Relaxed structures: PdAuSnSb

In PdAuSnSb, every Au atom was replaced by Cu or Ag. Each began in the structure of PdAuSnSb, and the atoms and the lattice relaxed within its symmetry.

PdAuSnSb (P3m1), relaxed in PW91 (GPAW):
{"group": "P3m1", "cell": {"a": 4.277, "c": 5.67}, "sites": [["Au", "1a", 0, 0, 0.4982], ["Pd", "1a", 0, 0, 0.9995], ["Sb", "1c", "2/3", "1/3", 0.7721], ["Sn", "1b", "1/3", "2/3", 0.2302]]}

PdAuSnSb (P3m1), relaxed in PBE (SIESTA):
{"group": "P3m1", "cell": {"a": 4.309, "c": 5.652}, "sites": [["Au", "1a", 0, 0, 0.498], ["Pd", "1a", 0, 0, 0.9999], ["Sb", "1c", "2/3", "1/3", 0.7737], ["Sn", "1b", "1/3", "2/3", 0.2283]]}

PdCuSnSb (P3m1), relaxed in r2SCAN (our DFT code):
{"group": "P3m1", "cell": {"a": 4.135, "c": 5.3}, "sites": [["Cu", "1a", 0, 0, 0.5031], ["Pd", "1a", 0, 0, 0.0026], ["Sb", "1c", "2/3", "1/3", 0.7408], ["Sn", "1b", "1/3", "2/3", 0.2535]]}

PdCuSnSb (P3m1), relaxed in PBE (SIESTA):
{"group": "P3m1", "cell": {"a": 4.212, "c": 5.342}, "sites": [["Cu", "1a", 0, 0, 0.5023], ["Pd", "1a", 0, 0, 0.002], ["Sb", "1c", "2/3", "1/3", 0.7447], ["Sn", "1b", "1/3", "2/3", 0.2509]]}

PdAgSnSb (P3m1), relaxed in PW91 (GPAW):
{"group": "P3m1", "cell": {"a": 4.289, "c": 5.676}, "sites": [["Ag", "1a", 0, 0, 0.4987], ["Pd", "1a", 0, 0, 0.9994], ["Sb", "1c", "2/3", "1/3", 0.7856], ["Sn", "1b", "1/3", "2/3", 0.2163]]}

PdAgSnSb (P3m1), relaxed in r2SCAN (our DFT code):
{"group": "P3m1", "cell": {"a": 4.258, "c": 5.628}, "sites": [["Ag", "1a", 0, 0, 0.4983], ["Pd", "1a", 0, 0, 0.0001], ["Sb", "1c", "2/3", "1/3", 0.7886], ["Sn", "1b", "1/3", "2/3", 0.213]]}

PdAgSnSb (P3m1), relaxed in PBE (SIESTA):
{"group": "P3m1", "cell": {"a": 4.323, "c": 5.685}, "sites": [["Ag", "1a", 0, 0, 0.4987], ["Pd", "1a", 0, 0, 0.0001], ["Sb", "1c", "2/3", "1/3", 0.7858], ["Sn", "1b", "1/3", "2/3", 0.2153]]}

PdCuSnSb (P3m1), held on the lattice of PdAuSnSb, relaxed in PBEsol (our DFT code):
{"group": "P3m1", "cell": {"a": 4.216, "c": 5.538}, "sites": [["Cu", "1a", 0, 0, 0.5032], ["Pd", "1a", 0, 0, 0.0008], ["Sb", "1c", "2/3", "1/3", 0.7499], ["Sn", "1b", "1/3", "2/3", 0.246]]}

PdCuSnSb (P3m1), held on the lattice of PdAuSnSb, relaxed in r2SCAN (our DFT code):
{"group": "P3m1", "cell": {"a": 4.24, "c": 5.593}, "sites": [["Cu", "1a", 0, 0, 0.5042], ["Pd", "1a", 0, 0, 0.0031], ["Sb", "1c", "2/3", "1/3", 0.7479], ["Sn", "1b", "1/3", "2/3", 0.2448]]}

PdCuSnSb (P3m1), held on the lattice of PdAuSnSb, relaxed in PBE (SIESTA):
{"group": "P3m1", "cell": {"a": 4.309, "c": 5.652}, "sites": [["Cu", "1a", 0, 0, 0.5032], ["Pd", "1a", 0, 0, 0.0018], ["Sb", "1c", "2/3", "1/3", 0.751], ["Sn", "1b", "1/3", "2/3", 0.244]]}
